Relaxed structures: BaRuO3

In BaRuO3, one Ru atom in 6 (site 1 of 2) was replaced by Al or Nb. All runs used one cell of 30 atoms, in which the atoms and the lattice relaxed.

BaRuO3 (R-3m), relaxed in r2SCAN+D3(BJ):
{"group": "R-3m", "cell": {"a": 5.727, "c": 21.501}, "sites": [["Ba", "3a", 0, 0, 0], ["Ba", "6c", 0, 0, 0.218], ["O", "9e", 0, 0.5, 0], ["O", "18h", 0.0204, 0.5102, 0.2254], ["Ru", "3b", 0, 0, 0.5], ["Ru", "6c", 0, 0, 0.383]]}

BaRuO3 (R-3m), relaxed in HSE12:
{"group": "R-3m", "cell": {"a": 5.731, "c": 21.253}, "sites": [["Ba", "3a", 0, 0, 0], ["Ba", "6c", 0, 0, 0.2174], ["O", "9e", 0, 0.5, 0], ["O", "18h", 0.0231, 0.5116, 0.2259], ["Ru", "3b", 0, 0, 0.5], ["Ru", "6c", 0, 0, 0.3828]]}

Al substituting for Ru (site 1 of 2) in BaRuO3 (R-3m), 1 in 6, relaxed in r2SCAN:
{"group": "R-3m", "cell": {"a": 5.747, "c": 42.794}, "sites": [["Al", "3a", 0, 0, 0], ["Ba", "6c", 0, 0, 0.1412], ["Ba", "6c", 0, 0, 0.2539], ["Ba", "6c", 0, 0, 0.3564], ["O", "18h", 0.002, 0.501, 0.2503], ["O", "18h", 0.0228, 0.5114, 0.137], ["O", "18h", 0.035, 0.5175, 0.6384], ["Ru", "3b", 0, 0, 0.5], ["Ru", "6c", 0, 0, 0.0591], ["Ru", "6c", 0, 0, 0.4407]]}

Al substituting for Ru (site 1 of 2) in BaRuO3 (R-3m), 1 in 6, relaxed in PBEsol:
{"group": "R-3m", "cell": {"a": 5.691, "c": 42.699}, "sites": [["Al", "3a", 0, 0, 0], ["Ba", "6c", 0, 0, 0.1409], ["Ba", "6c", 0, 0, 0.2545], ["Ba", "6c", 0, 0, 0.3564], ["O", "18h", 0.0021, 0.501, 0.2504], ["O", "18h", 0.0214, 0.5107, 0.137], ["O", "18h", 0.0315, 0.5157, 0.6383], ["Ru", "3b", 0, 0, 0.5], ["Ru", "6c", 0, 0, 0.059], ["Ru", "6c", 0, 0, 0.4407]]}

Al substituting for Ru (site 1 of 2) in BaRuO3 (R-3m), 1 in 6, relaxed in r2SCAN+D3(BJ):
{"group": "R-3m", "cell": {"a": 5.725, "c": 42.676}, "sites": [["Al", "3b", 0, 0, 0.5], ["Ba", "6c", 0, 0, 0.1436], ["Ba", "6c", 0, 0, 0.2463], ["Ba", "6c", 0, 0, 0.3587], ["O", "18h", 0.0018, 0.5009, 0.7503], ["O", "18h", 0.0213, 0.5107, 0.637], ["O", "18h", 0.0339, 0.5169, 0.1384], ["Ru", "3a", 0, 0, 0], ["Ru", "6c", 0, 0, 0.0593], ["Ru", "6c", 0, 0, 0.441]]}

Al substituting for Ru (site 1 of 2) in BaRuO3 (R-3m), 1 in 6, relaxed in HSE06:
{"group": "R-3m", "cell": {"a": 5.737, "c": 42.384}, "sites": [["Al", "3b", 0, 0, 0.5], ["Ba", "6c", 0, 0, 0.1437], ["Ba", "6c", 0, 0, 0.2463], ["Ba", "6c", 0, 0, 0.3585], ["O", "18h", 0.0026, 0.5013, 0.7507], ["O", "18h", 0.024, 0.512, 0.6368], ["O", "18h", 0.0353, 0.5176, 0.138], ["Ru", "3a", 0, 0, 0], ["Ru", "6c", 0, 0, 0.0592], ["Ru", "6c", 0, 0, 0.4407]]}

Al substituting for Ru (site 1 of 2) in BaRuO3 (R-3m), 1 in 6, relaxed in HSE12:
{"group": "R-3m", "cell": {"a": 5.734, "c": 42.161}, "sites": [["Al", "3a", 0, 0, 0], ["Ba", "6c", 0, 0, 0.1418], ["Ba", "6c", 0, 0, 0.2527], ["Ba", "6c", 0, 0, 0.3565], ["O", "18h", 0.0009, 0.5005, 0.251], ["O", "18h", 0.0226, 0.5113, 0.1369], ["O", "18h", 0.0355, 0.5178, 0.6379], ["Ru", "3b", 0, 0, 0.5], ["Ru", "6c", 0, 0, 0.0592], ["Ru", "6c", 0, 0, 0.4411]]}

Nb substituting for Ru (site 1 of 2) in BaRuO3 (R-3m), 1 in 6, relaxed in r2SCAN:
{"group": "R-3m", "cell": {"a": 5.802, "c": 42.942}, "sites": [["Ba", "6c", 0, 0, 0.1396], ["Ba", "6c", 0, 0, 0.2489], ["Ba", "6c", 0, 0, 0.3589], ["Nb", "3b", 0, 0, 0.5], ["O", "18h", 0.0052, 0.5026, 0.7506], ["O", "18h", 0.0171, 0.5085, 0.138], ["O", "18h", 0.0238, 0.5119, 0.6372], ["Ru", "3a", 0, 0, 0], ["Ru", "6c", 0, 0, 0.0586], ["Ru", "6c", 0, 0, 0.4405]]}

Nb substituting for Ru (site 1 of 2) in BaRuO3 (R-3m), 1 in 6, relaxed in PBEsol:
{"group": "R-3m", "cell": {"a": 5.741, "c": 42.826}, "sites": [["Ba", "6c", 0, 0, 0.1409], ["Ba", "6c", 0, 0, 0.2513], ["Ba", "6c", 0, 0, 0.3607], ["Nb", "3a", 0, 0, 0], ["O", "18h", 0.0057, 0.5028, 0.2509], ["O", "18h", 0.0144, 0.5072, 0.6378], ["O", "18h", 0.0221, 0.5111, 0.1371], ["Ru", "3b", 0, 0, 0.5], ["Ru", "6c", 0, 0, 0.0593], ["Ru", "6c", 0, 0, 0.4413]]}

Nb substituting for Ru (site 1 of 2) in BaRuO3 (R-3m), 1 in 6, relaxed in r2SCAN+D3(BJ):
{"group": "R-3m", "cell": {"a": 5.777, "c": 42.837}, "sites": [["Ba", "6c", 0, 0, 0.1397], ["Ba", "6c", 0, 0, 0.2491], ["Ba", "6c", 0, 0, 0.3587], ["Nb", "3b", 0, 0, 0.5], ["O", "18h", 0.0051, 0.5026, 0.7507], ["O", "18h", 0.0157, 0.5078, 0.138], ["O", "18h", 0.0223, 0.5112, 0.6372], ["Ru", "3a", 0, 0, 0], ["Ru", "6c", 0, 0, 0.0586], ["Ru", "6c", 0, 0, 0.4405]]}

Nb substituting for Ru (site 1 of 2) in BaRuO3 (R-3m), 1 in 6, relaxed in HSE06:
{"group": "R-3m", "cell": {"a": 5.79, "c": 42.662}, "sites": [["Ba", "6c", 0, 0, 0.1411], ["Ba", "6c", 0, 0, 0.2509], ["Ba", "6c", 0, 0, 0.3606], ["Nb", "3a", 0, 0, 0], ["O", "18h", 0.0056, 0.5028, 0.2503], ["O", "18h", 0.0196, 0.5098, 0.6379], ["O", "18h", 0.0252, 0.5126, 0.1372], ["Ru", "3b", 0, 0, 0.5], ["Ru", "6c", 0, 0, 0.0598], ["Ru", "6c", 0, 0, 0.4416]]}

Nb substituting for Ru (site 1 of 2) in BaRuO3 (R-3m), 1 in 6, relaxed in HSE12:
{"group": "R-3m", "cell": {"a": 5.78, "c": 42.527}, "sites": [["Ba", "6c", 0, 0, 0.1395], ["Ba", "6c", 0, 0, 0.2494], ["Ba", "6c", 0, 0, 0.3585], ["Nb", "3b", 0, 0, 0.5], ["O", "18h", 0.0058, 0.5029, 0.7502], ["O", "18h", 0.0201, 0.51, 0.1379], ["O", "18h", 0.0247, 0.5124, 0.6371], ["Ru", "3a", 0, 0, 0], ["Ru", "6c", 0, 0, 0.0584], ["Ru", "6c", 0, 0, 0.44]]}
